Relaxed structures: PdNiGaAs

Films of PdNiGaAs with (100) faces were cut to different thicknesses. Each has the bulk's composition, and bare surfaces. Indices refer to the conventional cell of the ordered crystal (Pmn21). The in-plane lattice was held at the bulk's, and all atoms relaxed.

PdNiGaAs (Pmn21), relaxed in PBEsol:
{"group": "Pmn2_1", "cell": {"a": 3.456, "b": 5.633, "c": 6.007}, "sites": [["As", "2a", 0, 0.4159, 0.0855], ["Ga", "2a", 0, 0.9556, 0.4087], ["Ni", "2a", 0, 0.7353, 0.8164], ["Pd", "2a", 0, 0.2624, 0.6894]]}

The (100) surface of PdNiGaAs (Pmn21), 3.5 Å film, relaxed in r2SCAN:
8
Lattice="5.653 0 0 0 6.0624 0 0 0 14.7426" pbc="T T F"
As 2.924 5.813 6.144
Pd 3.998 1.902 6.562
Ga 0.368 3.148 7.168
Ni 1.654 1.262 7.354
Ni 3.999 4.293 7.388
Ga 5.285 0.117 7.575
Pd 1.655 4.934 8.181
As 2.728 2.782 8.598

The (100) surface of PdNiGaAs (Pmn21), 3.5 Å film, relaxed in PBEsol:
8
Lattice="5.6325 0 0 0 6.0077 0 0 0 14.7426" pbc="T T F"
As 2.858 5.77 6.13
Pd 3.97 1.873 6.559
Ga 0.363 3.117 7.154
Ni 3.979 4.259 7.333
Ni 1.653 1.256 7.409
Ga 5.27 0.113 7.589
Pd 1.663 4.876 8.184
As 2.774 2.767 8.613

The (100) surface of PdNiGaAs (Pmn21), 5.2 Å film, relaxed in r2SCAN:
12
Lattice="5.653 0 0 0 6.0624 0 0 0 16.4851" pbc="T T F"
Pd 4.136 1.849 6.52
As 3.168 5.648 6.504
Ga 0.374 3.323 6.67
Ni 1.496 1.169 6.866
Ga 5.266 0.483 8.243
As 2.579 2.642 8.243
Ni 4.211 4.337 8.243
Pd 1.425 4.935 8.243
Ni 1.496 1.169 9.619
Ga 0.374 3.323 9.815
Pd 4.136 1.849 9.965
As 3.168 5.648 9.981

The (100) surface of PdNiGaAs (Pmn21), 5.2 Å film, relaxed in PBEsol:
12
Lattice="5.6325 0 0 0 6.0077 0 0 0 16.4851" pbc="T T F"
Pd 4.112 1.842 6.533
As 3.165 5.586 6.515
Ga 0.376 3.308 6.654
Ni 1.478 1.153 6.856
Ga 5.246 0.484 8.243
As 2.557 2.614 8.243
Ni 4.212 4.273 8.243
Pd 1.437 4.899 8.243
Ni 1.478 1.153 9.629
Ga 0.376 3.308 9.831
Pd 4.112 1.842 9.952
As 3.165 5.586 9.97

The (100) surface of PdNiGaAs (Pmn21), 7.0 Å film, relaxed in r2SCAN:
16
Lattice="5.653 0 0 0 6.0624 0 0 0 18.2277" pbc="T T F"
As 3.19 5.611 6.386
Pd 4.081 1.857 6.57
Ni 1.51 1.156 6.839
Ga 0.327 3.292 6.77
Ga 5.298 0.491 8.185
Ni 4.172 4.308 8.187
Pd 1.446 4.932 8.195
As 2.489 2.602 8.276
Ni 1.481 1.277 10.041
Pd 4.207 1.901 10.033
Ga 0.355 3.522 10.043
As 3.164 5.633 9.951
Ni 4.143 4.188 11.389
Ga 5.326 0.261 11.458
Pd 1.572 4.888 11.658
As 2.463 2.58 11.842

The (100) surface of PdNiGaAs (Pmn21), 7.0 Å film, relaxed in PBEsol:
16
Lattice="5.6325 0 0 0 6.0077 0 0 0 18.2277" pbc="T T F"
As 3.207 5.545 6.407
Pd 4.07 1.843 6.587
Ga 0.34 3.28 6.746
Ni 1.503 1.14 6.831
Ga 5.289 0.502 8.218
Ni 4.182 4.248 8.211
Pd 1.466 4.9 8.191
As 2.481 2.572 8.284
As 3.151 5.576 9.943
Ni 1.451 1.244 10.017
Pd 4.167 1.896 10.037
Ga 0.343 3.506 10.009
Ni 4.13 4.144 11.396
Ga 5.292 0.276 11.481
Pd 1.563 4.847 11.64
As 2.426 2.542 11.821
